Relaxed structures: Sb2S2Te

In Sb2S2Te, every Sb atom was replaced by Sc, As or In. Each began in the structure of Sb2S2Te, and the atoms and the lattice relaxed within its symmetry.

Sb2S2Te (R3m), relaxed in LDA (VASP):
{"group": "R3m", "cell": {"a": 3.989, "c": 27.482}, "sites": [["S", "3a", 0, 0, 0.1709], ["S", "3a", 0, 0, 0.3933], ["Sb", "3a", 0, 0, 0.7871], ["Sb", "3a", 0, 0, 0.9963], ["Te", "3a", 0, 0, 0.5974]]}

Sb2S2Te (R3m), relaxed in vdW-DF2 (VASP):
{"group": "R3m", "cell": {"a": 4.209, "c": 29.807}, "sites": [["S", "3a", 0, 0, 0.1664], ["S", "3a", 0, 0, 0.3932], ["Sb", "3a", 0, 0, 0.7865], ["Sb", "3a", 0, 0, 0.9969], ["Te", "3a", 0, 0, 0.602]]}

Sc2S2Te (R3m), relaxed in rVV10 (our DFT code):
{"group": "R3m", "cell": {"a": 3.841, "c": 28.142}, "sites": [["S", "3a", 0, 0, 0.1605], ["S", "3a", 0, 0, 0.3919], ["Sc", "3a", 0, 0, 0.0014], ["Sc", "3a", 0, 0, 0.7853], ["Te", "3a", 0, 0, 0.6059]]}

Sc2S2Te (R3m), relaxed in LDA (VASP):
{"group": "R3m", "cell": {"a": 3.699, "c": 27.269}, "sites": [["S", "3a", 0, 0, 0.6085], ["S", "3a", 0, 0, 0.8372], ["Sc", "3a", 0, 0, 0.2155], ["Sc", "3a", 0, 0, 0.9974], ["Te", "3a", 0, 0, 0.3965]]}

Sc2S2Te (R3m), relaxed in vdW-DF2 (VASP):
{"group": "R3m", "cell": {"a": 3.922, "c": 29.104}, "sites": [["S", "3a", 0, 0, 0.6081], ["S", "3a", 0, 0, 0.8423], ["Sc", "3a", 0, 0, 0.2153], ["Sc", "3a", 0, 0, 0.9981], ["Te", "3a", 0, 0, 0.3912]]}

As2S2Te (R3m), unstable to distortion according to a learned potential, relaxed in rVV10 (our DFT code):
{"group": "R3m", "cell": {"a": 3.852, "c": 27.696}, "sites": [["As", "3a", 0, 0, 0.7849], ["As", "3a", 0, 0, 0.9977], ["S", "3a", 0, 0, 0.1658], ["S", "3a", 0, 0, 0.3936], ["Te", "3a", 0, 0, 0.603]]}

As2S2Te (R3m), unstable to distortion according to a learned potential, relaxed in LDA (VASP):
{"group": "R3m", "cell": {"a": 3.73, "c": 26.634}, "sites": [["As", "3a", 0, 0, 0.0013], ["As", "3a", 0, 0, 0.2155], ["S", "3a", 0, 0, 0.6066], ["S", "3a", 0, 0, 0.8334], ["Te", "3a", 0, 0, 0.3982]]}

As2S2Te (R3m), unstable to distortion according to a learned potential, relaxed in vdW-DF2 (VASP):
{"group": "R3m", "cell": {"a": 3.953, "c": 28.926}, "sites": [["As", "3a", 0, 0, 0.0017], ["As", "3a", 0, 0, 0.2157], ["S", "3a", 0, 0, 0.6067], ["S", "3a", 0, 0, 0.8366], ["Te", "3a", 0, 0, 0.3944]]}

In2S2Te (R3m), relaxed in r2SCAN+rVV10 (our DFT code) (doubtful: two programs disagree under rVV10):
{"group": "R3m", "cell": {"a": 3.91, "c": 28.529}, "sites": [["In", "3a", 0, 0, 0.001], ["In", "3a", 0, 0, 0.2132], ["S", "3a", 0, 0, 0.6083], ["S", "3a", 0, 0, 0.8386], ["Te", "3a", 0, 0, 0.394]]}

In2S2Te (R3m), relaxed in rVV10 (our DFT code) (doubtful: two programs disagree under rVV10):
{"group": "R3m", "cell": {"a": 3.978, "c": 28.572}, "sites": [["In", "3a", 0, 0, 0.0016], ["In", "3a", 0, 0, 0.2118], ["S", "3a", 0, 0, 0.6085], ["S", "3a", 0, 0, 0.836], ["Te", "3a", 0, 0, 0.3971]]}

In2S2Te (R3m), relaxed in LDA (VASP):
{"group": "R3m", "cell": {"a": 3.843, "c": 27.91}, "sites": [["In", "3a", 0, 0, 0.0008], ["In", "3a", 0, 0, 0.2124], ["S", "3a", 0, 0, 0.6086], ["S", "3a", 0, 0, 0.8359], ["Te", "3a", 0, 0, 0.3973]]}

In2S2Te (R3m), relaxed in vdW-DF2 (VASP):
{"group": "R3m", "cell": {"a": 4.096, "c": 29.566}, "sites": [["In", "3a", 0, 0, 0.0013], ["In", "3a", 0, 0, 0.2121], ["S", "3a", 0, 0, 0.6086], ["S", "3a", 0, 0, 0.838], ["Te", "3a", 0, 0, 0.3949]]}

As2S2Te (R3m), held on the lattice of Sb2S2Te, relaxed in r2SCAN+rVV10 (our DFT code):
{"group": "R3m", "cell": {"a": 4.025, "c": 28.676}, "sites": [["As", "3a", 0, 0, 0.2202], ["As", "3a", 0, 0, 0.9963], ["S", "3a", 0, 0, 0.6075], ["S", "3a", 0, 0, 0.8454], ["Te", "3a", 0, 0, 0.3856]]}

As2S2Te (R3m), held on the lattice of Sb2S2Te, relaxed in rVV10 (our DFT code):
{"group": "R3m", "cell": {"a": 4.108, "c": 28.51}, "sites": [["As", "3a", 0, 0, 0.0009], ["As", "3a", 0, 0, 0.7824], ["S", "3a", 0, 0, 0.1585], ["S", "3a", 0, 0, 0.3929], ["Te", "3a", 0, 0, 0.6103]]}

As2S2Te (R3m), held on the lattice of Sb2S2Te, relaxed in LDA (VASP):
{"group": "R3m", "cell": {"a": 3.989, "c": 27.456}, "sites": [["As", "3a", 0, 0, 0.2189], ["As", "3a", 0, 0, 0.9971], ["S", "3a", 0, 0, 0.6073], ["S", "3a", 0, 0, 0.8425], ["Te", "3a", 0, 0, 0.3892]]}

As2S2Te (R3m), held on the lattice of Sb2S2Te, relaxed in vdW-DF2 (VASP):
{"group": "R3m", "cell": {"a": 4.21, "c": 29.746}, "sites": [["As", "3a", 0, 0, 0.0012], ["As", "3a", 0, 0, 0.782], ["S", "3a", 0, 0, 0.1565], ["S", "3a", 0, 0, 0.3928], ["Te", "3a", 0, 0, 0.6125]]}
